Relaxed structures: MoSeTe

Sheets with different numbers of (0001) layers were taken from layered MoSeTe, stacked as in the bulk. Each sheet stands free in vacuum, and its atoms and in-plane lattice relaxed.

MoSeTe (P3m1), relaxed in PBE+D3(BJ) (GPAW):
{"group": "P3m1", "cell": {"a": 3.38, "c": 26.352}, "sites": [["Mo", "1b", "1/3", "2/3", 0.1304], ["Mo", "1b", "1/3", "2/3", 0.63], ["Mo", "1c", "2/3", "1/3", 0.3802], ["Mo", "1c", "2/3", "1/3", 0.8659], ["Se", "1b", "1/3", "2/3", 0.4417], ["Se", "1b", "1/3", "2/3", 0.8043], ["Se", "1c", "2/3", "1/3", 0.1919], ["Se", "1c", "2/3", "1/3", 0.6915], ["Te", "1b", "1/3", "2/3", 0.3092], ["Te", "1b", "1/3", "2/3", 0.9368], ["Te", "1c", "2/3", "1/3", 0.0593], ["Te", "1c", "2/3", "1/3", 0.5589]]}

A sheet of MoSeTe (P3m1), 1 layer, relaxed in PBE+D3(BJ) (GPAW):
3
Lattice="3.3868 0 0 -1.6934 2.9331 0 0 0 16.4988" pbc="T T F"
Te 1.693 0.978 6.504
Mo 0 1.955 8.374
Se 1.693 0.978 9.998

A sheet of MoSeTe (P3m1), 2 layers, relaxed in PBE+D3(BJ) (GPAW):
6
Lattice="3.3832 0 0 -1.6916 2.9299 0 0 0 23.0957" pbc="T T F"
Te 1.692 0.977 6.501
Mo 0 1.953 8.37
Se 1.692 0.977 9.995
Te 0 1.953 13.103
Mo 1.692 0.977 14.974
Se 0 1.953 16.599

A sheet of MoSeTe (P3m1), 4 layers, relaxed in PBE+D3(BJ) (GPAW):
12
Lattice="3.3825 0 0 -1.6913 2.9293 0 0 0 36.1651" pbc="T T F"
Te 1.691 0.976 6.506
Mo 0 1.953 8.376
Se 1.691 0.976 10.001
Te 0 1.953 13.104
Mo 1.691 0.976 14.974
Se 0 1.953 16.597
Te 1.691 0.976 19.699
Mo 0 1.953 21.57
Se 1.691 0.976 23.19
Se 0 1.953 26.162
Mo 1.691 0.976 27.785
Te 0 1.953 29.655
